Relaxed structures: Zr4Zn2S

Films of Zr4Zn2S were cut with (010) or (100) faces. Each has the bulk's composition, and bare surfaces. Indices refer to the conventional cell of the ordered crystal (C2/m). The in-plane lattice was held at the bulk's, and all atoms relaxed.

The (010) surface of Zr4Zn2S (C2/m), 9.4 Å film, relaxed in r2SCAN:
35
Lattice="9.28 0.0929 0 -1.681 7.7638 0 0 0 20.5384" pbc="T T F"
S 3.8 3.928 6.285
Zn 0.342 3.497 6.6
Zn 7.257 4.359 6.6
Zr 1.763 0.771 6.679
Zr 5.836 7.086 6.679
Zr 5.031 1.71 6.846
Zr 2.568 6.146 6.846
S 0 0 8.2
Zr 7.921 2.221 8.41
Zr 2.358 3.175 8.355
Zr 5.241 4.682 8.355
Zr -0.322 5.635 8.41
Zn 3.421 0.341 8.707
Zn 4.178 7.516 8.707
Zr 1.267 0.816 10.269
Zr 5.217 1.941 10.269
Zn 0.368 3.588 10.269
S 3.8 3.928 10.269
Zn 7.231 4.269 10.269
Zr 2.382 5.916 10.269
Zr 6.332 7.041 10.269
Zn 3.421 0.341 11.832
Zn 4.178 7.516 11.832
Zr 7.921 2.221 12.128
Zr -0.322 5.635 12.128
Zr 2.358 3.175 12.183
Zr 5.241 4.682 12.183
S 0 0 12.338
Zr 5.031 1.71 13.692
Zr 2.568 6.146 13.692
Zr 1.763 0.771 13.859
Zn 0.342 3.497 13.939
Zn 7.257 4.359 13.939
Zr 5.836 7.086 13.859
S 3.8 3.928 14.254

The (010) surface of Zr4Zn2S (C2/m), 9.4 Å film, relaxed in PBEsol:
35
Lattice="9.1018 0 0 -1.7255 7.6674 0 0 0 20.5384" pbc="T T F"
S 3.688 3.834 6.244
Zr 1.683 0.742 6.641
Zn 0.313 3.455 6.566
Zn 7.063 4.212 6.566
Zr 5.694 6.926 6.641
Zr 4.914 1.684 6.848
Zr 2.462 5.984 6.848
S 0 0 8.241
Zr 2.278 3.115 8.347
Zr 5.098 4.552 8.347
Zr 7.755 2.101 8.399
Zr -0.378 5.566 8.399
Zn 3.332 0.256 8.637
Zn 4.044 7.411 8.637
Zr 1.277 0.808 10.269
Zr 5.056 1.833 10.269
Zn 0.335 3.552 10.269
S 3.688 3.834 10.269
Zn 7.041 4.116 10.269
Zr 2.32 5.834 10.269
Zr 6.1 6.859 10.269
Zn 3.332 0.256 11.901
Zn 4.044 7.411 11.901
Zr 7.755 2.101 12.14
Zr -0.378 5.566 12.14
Zr 2.278 3.115 12.192
Zr 5.098 4.552 12.192
S 0 0 12.297
Zr 4.914 1.684 13.69
Zr 2.462 5.984 13.69
Zr 1.683 0.742 13.898
Zr 5.694 6.926 13.898
Zn 0.313 3.455 13.973
Zn 7.063 4.212 13.973
S 3.688 3.834 14.295
